Relaxed structures: TaSn3S2Se6

In TaSn3S2Se6, every Ta atom was replaced by V, Nb or W. Each began in the structure of TaSn3S2Se6, and the atoms and the lattice relaxed within its symmetry.

TaSn3S2Se6 (P3m1), relaxed in r2SCAN+rVV10 (VASP):
{"group": "P3m1", "cell": {"a": 3.712, "c": 24.706}, "sites": [["S", "1b", "1/3", "2/3", 0.3086], ["S", "1b", "1/3", "2/3", 0.8127], ["Se", "1b", "1/3", "2/3", 0.0676], ["Se", "1b", "1/3", "2/3", 0.5603], ["Se", "1c", "2/3", "1/3", 0.191], ["Se", "1c", "2/3", "1/3", 0.4295], ["Se", "1c", "2/3", "1/3", 0.6886], ["Se", "1c", "2/3", "1/3", 0.9368], ["Sn", "1a", 0, 0, 0.0021], ["Sn", "1a", 0, 0, 0.4949], ["Sn", "1a", 0, 0, 0.7537], ["Ta", "1a", 0, 0, 0.2541]]}

NbSn3S2Se6 (P3m1), relaxed in r2SCAN+rVV10 (VASP):
{"group": "P3m1", "cell": {"a": 3.716, "c": 24.647}, "sites": [["Nb", "1a", 0, 0, 0.2542], ["S", "1b", "1/3", "2/3", 0.3092], ["S", "1b", "1/3", "2/3", 0.8127], ["Se", "1b", "1/3", "2/3", 0.0682], ["Se", "1b", "1/3", "2/3", 0.56], ["Se", "1c", "2/3", "1/3", 0.1904], ["Se", "1c", "2/3", "1/3", 0.429], ["Se", "1c", "2/3", "1/3", 0.6884], ["Se", "1c", "2/3", "1/3", 0.9372], ["Sn", "1a", 0, 0, 0.0026], ["Sn", "1a", 0, 0, 0.4944], ["Sn", "1a", 0, 0, 0.7536]]}

NbSn3S2Se6 (P3m1), relaxed in rev-vdW-DF2 (VASP):
{"group": "P3m1", "cell": {"a": 3.73, "c": 24.288}, "sites": [["Nb", "1a", 0, 0, 0.254], ["S", "1b", "1/3", "2/3", 0.3098], ["S", "1b", "1/3", "2/3", 0.8149], ["Se", "1b", "1/3", "2/3", 0.0708], ["Se", "1b", "1/3", "2/3", 0.562], ["Se", "1c", "2/3", "1/3", 0.1888], ["Se", "1c", "2/3", "1/3", 0.4267], ["Se", "1c", "2/3", "1/3", 0.6865], ["Se", "1c", "2/3", "1/3", 0.9355], ["Sn", "1a", 0, 0, 0.003], ["Sn", "1a", 0, 0, 0.4942], ["Sn", "1a", 0, 0, 0.7538]]}

WSn3S2Se6 (P3m1), unstable to distortion according to a learned potential, relaxed in rev-vdW-DF2 (VASP):
{"group": "P3m1", "cell": {"a": 3.709, "c": 24.25}, "sites": [["S", "1b", "1/3", "2/3", 0.3075], ["S", "1b", "1/3", "2/3", 0.8151], ["Se", "1b", "1/3", "2/3", 0.0726], ["Se", "1b", "1/3", "2/3", 0.5604], ["Se", "1c", "2/3", "1/3", 0.1919], ["Se", "1c", "2/3", "1/3", 0.4244], ["Se", "1c", "2/3", "1/3", 0.6859], ["Se", "1c", "2/3", "1/3", 0.9366], ["Sn", "1a", 0, 0, 0.0044], ["Sn", "1a", 0, 0, 0.4923], ["Sn", "1a", 0, 0, 0.7537], ["W", "1a", 0, 0, 0.2551]]}
